LiPb2O6I (Fm-3m)

LiPb2O6I was built from NaPb2O6I (Fm-3m) by replacing Na by Li.

PBE: plane-wave DFT (Quantum ESPRESSO), gave the structure
HSE06@PBE: hybrid DFT (GPAW), at the PBE geometry
MACE-MPA-0: machine-learned potential, relaxed for itself
r2SCAN: meta-GGA DFT (VASP), at the PBE geometry

Computing times, on virtual CPUs of a shared server
Method | k-points | One run
PBE (Quantum ESPRESSO) | 5×5×5 | 4.4 min on 1 CPU
r2SCAN (VASP) | 5×5×5 | not given
HSE06@PBE (GPAW) | 3×3×3 | not given
MACE-MPA-0 | n/a | under 1 s on 1 CPU
One run is the wall time to compute the 10-atom cell from scratch, at fixed geometry with those k-points, plus any analysis of its bands, orbitals and charges, which differs between methods.

A machine-learned potential finds that this structure, once disturbed, distorts and gains at least 8 meV per atom. Spin-orbit coupling is left out of the properties listed below, though the crystal holds I and Pb. The formation energy's elemental references include the I2 molecule.

data_LiPb2O6I
_symmetry_space_group_name_H-M 'Fm-3m'
_symmetry_Int_Tables_number 225
_cell_length_a 8.087
_cell_length_b 8.087
_cell_length_c 8.087
_cell_angle_alpha 90
_cell_angle_beta 90
_cell_angle_gamma 90
loop_
_atom_site_label
_atom_site_fract_x
_atom_site_fract_y
_atom_site_fract_z
O1 0 0 0.2359
Li1 0 0 0.5
I1 0 0 0
Pb1 0.25 0.25 0.25

Li has 6 O at 2.14 Å; I has 6 O at 1.91 Å.

Band gap (eV): PBE gives 2.26, HSE06@PBE gives 3.88, r2SCAN gives 2.79
Formation energy (eV/atom): PBE gives −0.967, MACE-MPA-0 gives −1.141
Volume per atom (Å³): PBE gives 13.22, MACE-MPA-0 gives 13.28
Bulk modulus (GPa): MACE-MPA-0 gives 85
Harmonic-mean electron mass (m_e): PBE gives 0.868, r2SCAN gives 0.850

In PBE the gap is nearly direct; the valence edge is mainly O p; the conduction edge is mainly O p and I s.

At 0 K, MACE-MPA-0 finds it unstable, with imaginary vibration at the zone centre (down to 123i cm⁻¹).